Relaxed structures: NbPd5Zn

In NbPd5Zn, every Nb atom was replaced by Ti, V or Hf. Each began in the structure of NbPd5Zn, and the atoms and the lattice relaxed within its symmetry.

NbPd5Zn (P4/mmm), relaxed in SG4 (VASP):
{"group": "P4/mmm", "cell": {"a": 3.953, "c": 6.877}, "sites": [["Nb", "1a", 0, 0, 0], ["Pd", "1c", 0.5, 0.5, 0], ["Pd", "4i", 0, 0.5, 0.2727], ["Zn", "1d", 0.5, 0.5, 0.5]]}

NbPd5Zn (P4/mmm), relaxed in LDA (VASP):
{"group": "P4/mmm", "cell": {"a": 3.928, "c": 6.821}, "sites": [["Nb", "1a", 0, 0, 0], ["Pd", "1c", 0.5, 0.5, 0], ["Pd", "4i", 0, 0.5, 0.2743], ["Zn", "1d", 0.5, 0.5, 0.5]]}

NbPd5Zn (P4/mmm), relaxed in TPSS (VASP):
{"group": "P4/mmm", "cell": {"a": 3.981, "c": 6.915}, "sites": [["Nb", "1a", 0, 0, 0], ["Pd", "1c", 0.5, 0.5, 0], ["Pd", "4i", 0, 0.5, 0.2735], ["Zn", "1d", 0.5, 0.5, 0.5]]}

TiPd5Zn (P4/mmm), relaxed in PBEsol (our DFT code):
{"group": "P4/mmm", "cell": {"a": 3.919, "c": 6.904}, "sites": [["Pd", "1c", 0.5, 0.5, 0], ["Pd", "4i", 0, 0.5, 0.271], ["Ti", "1a", 0, 0, 0], ["Zn", "1d", 0.5, 0.5, 0.5]]}

TiPd5Zn (P4/mmm), relaxed in SG4 (VASP):
{"group": "P4/mmm", "cell": {"a": 3.921, "c": 6.904}, "sites": [["Pd", "1c", 0.5, 0.5, 0], ["Pd", "4i", 0, 0.5, 0.2709], ["Ti", "1a", 0, 0, 0], ["Zn", "1d", 0.5, 0.5, 0.5]]}

TiPd5Zn (P4/mmm), relaxed in LDA (VASP):
{"group": "P4/mmm", "cell": {"a": 3.882, "c": 6.856}, "sites": [["Pd", "1c", 0.5, 0.5, 0], ["Pd", "4i", 0, 0.5, 0.2712], ["Ti", "1a", 0, 0, 0], ["Zn", "1d", 0.5, 0.5, 0.5]]}

TiPd5Zn (P4/mmm), relaxed in TPSS (VASP):
{"group": "P4/mmm", "cell": {"a": 3.956, "c": 6.913}, "sites": [["Pd", "1c", 0.5, 0.5, 0], ["Pd", "4i", 0, 0.5, 0.2718], ["Ti", "1a", 0, 0, 0], ["Zn", "1d", 0.5, 0.5, 0.5]]}

TiPd5Zn (P4/mmm), relaxed in HSE06 (our DFT code):
{"group": "P4/mmm", "cell": {"a": 3.995, "c": 6.813}, "sites": [["Pd", "1c", 0.5, 0.5, 0], ["Pd", "4i", 0, 0.5, 0.2692], ["Ti", "1a", 0, 0, 0], ["Zn", "1d", 0.5, 0.5, 0.5]]}

VPd5Zn (P4/mmm), relaxed in PBEsol (our DFT code):
{"group": "P4/mmm", "cell": {"a": 3.892, "c": 6.86}, "sites": [["Pd", "1c", 0.5, 0.5, 0], ["Pd", "4i", 0, 0.5, 0.2669], ["V", "1a", 0, 0, 0], ["Zn", "1d", 0.5, 0.5, 0.5]]}

VPd5Zn (P4/mmm), relaxed in SG4 (VASP):
{"group": "P4/mmm", "cell": {"a": 3.894, "c": 6.86}, "sites": [["Pd", "1c", 0.5, 0.5, 0], ["Pd", "4i", 0, 0.5, 0.2667], ["V", "1a", 0, 0, 0], ["Zn", "1d", 0.5, 0.5, 0.5]]}

VPd5Zn (P4/mmm), relaxed in LDA (VASP):
{"group": "P4/mmm", "cell": {"a": 3.858, "c": 6.811}, "sites": [["Pd", "1c", 0.5, 0.5, 0], ["Pd", "4i", 0, 0.5, 0.2672], ["V", "1a", 0, 0, 0], ["Zn", "1d", 0.5, 0.5, 0.5]]}

VPd5Zn (P4/mmm), relaxed in TPSS (VASP):
{"group": "P4/mmm", "cell": {"a": 3.926, "c": 6.877}, "sites": [["Pd", "1c", 0.5, 0.5, 0], ["Pd", "4i", 0, 0.5, 0.2675], ["V", "1a", 0, 0, 0], ["Zn", "1d", 0.5, 0.5, 0.5]]}

VPd5Zn (P4/mmm), relaxed in HSE06 (our DFT code):
{"group": "P4/mmm", "cell": {"a": 3.932, "c": 6.85}, "sites": [["Pd", "1c", 0.5, 0.5, 0], ["Pd", "4i", 0, 0.5, 0.2652], ["V", "1a", 0, 0, 0], ["Zn", "1d", 0.5, 0.5, 0.5]]}

HfPd5Zn (P4/mmm), relaxed in SG4 (VASP):
{"group": "P4/mmm", "cell": {"a": 3.993, "c": 6.903}, "sites": [["Hf", "1a", 0, 0, 0], ["Pd", "1c", 0.5, 0.5, 0], ["Pd", "4i", 0, 0.5, 0.2777], ["Zn", "1d", 0.5, 0.5, 0.5]]}

HfPd5Zn (P4/mmm), relaxed in LDA (VASP):
{"group": "P4/mmm", "cell": {"a": 3.956, "c": 6.847}, "sites": [["Hf", "1a", 0, 0, 0], ["Pd", "1c", 0.5, 0.5, 0], ["Pd", "4i", 0, 0.5, 0.2781], ["Zn", "1d", 0.5, 0.5, 0.5]]}

HfPd5Zn (P4/mmm), relaxed in TPSS (VASP):
{"group": "P4/mmm", "cell": {"a": 4.03, "c": 6.906}, "sites": [["Hf", "1a", 0, 0, 0], ["Pd", "1c", 0.5, 0.5, 0], ["Pd", "4i", 0, 0.5, 0.2782], ["Zn", "1d", 0.5, 0.5, 0.5]]}

HfPd5Zn (P4/mmm), relaxed in HSE06 (our DFT code):
{"group": "P4/mmm", "cell": {"a": 4.064, "c": 6.855}, "sites": [["Hf", "1a", 0, 0, 0], ["Pd", "1c", 0.5, 0.5, 0], ["Pd", "4i", 0, 0.5, 0.2765], ["Zn", "1d", 0.5, 0.5, 0.5]]}

HfPd5Zn (P4/mmm), held on the lattice of NbPd5Zn, relaxed in r2SCAN (our DFT code):
{"group": "P4/mmm", "cell": {"a": 3.98, "c": 6.911}, "sites": [["Hf", "1a", 0, 0, 0], ["Pd", "1c", 0.5, 0.5, 0], ["Pd", "4i", 0, 0.5, 0.2792], ["Zn", "1d", 0.5, 0.5, 0.5]]}

HfPd5Zn (P4/mmm), held on the lattice of NbPd5Zn, relaxed in PBEsol (our DFT code):
{"group": "P4/mmm", "cell": {"a": 3.952, "c": 6.878}, "sites": [["Hf", "1a", 0, 0, 0], ["Pd", "1c", 0.5, 0.5, 0], ["Pd", "4i", 0, 0.5, 0.2795], ["Zn", "1d", 0.5, 0.5, 0.5]]}

HfPd5Zn (P4/mmm), held on the lattice of NbPd5Zn, relaxed in SG4 (VASP):
{"group": "P4/mmm", "cell": {"a": 3.952, "c": 6.878}, "sites": [["Hf", "1a", 0, 0, 0], ["Pd", "1c", 0.5, 0.5, 0], ["Pd", "4i", 0, 0.5, 0.2789], ["Zn", "1d", 0.5, 0.5, 0.5]]}

HfPd5Zn (P4/mmm), held on the lattice of NbPd5Zn, relaxed in LDA (VASP):
{"group": "P4/mmm", "cell": {"a": 3.928, "c": 6.821}, "sites": [["Hf", "1a", 0, 0, 0], ["Pd", "1c", 0.5, 0.5, 0], ["Pd", "4i", 0, 0.5, 0.279], ["Zn", "1d", 0.5, 0.5, 0.5]]}

HfPd5Zn (P4/mmm), held on the lattice of NbPd5Zn, relaxed in TPSS (VASP):
{"group": "P4/mmm", "cell": {"a": 3.981, "c": 6.915}, "sites": [["Hf", "1a", 0, 0, 0], ["Pd", "1c", 0.5, 0.5, 0], ["Pd", "4i", 0, 0.5, 0.2792], ["Zn", "1d", 0.5, 0.5, 0.5]]}

HfPd5Zn (P4/mmm), held on the lattice of NbPd5Zn, relaxed in HSE06 (our DFT code):
{"group": "P4/mmm", "cell": {"a": 3.972, "c": 6.938}, "sites": [["Hf", "1a", 0, 0, 0], ["Pd", "1c", 0.5, 0.5, 0], ["Pd", "4i", 0, 0.5, 0.2777], ["Zn", "1d", 0.5, 0.5, 0.5]]}
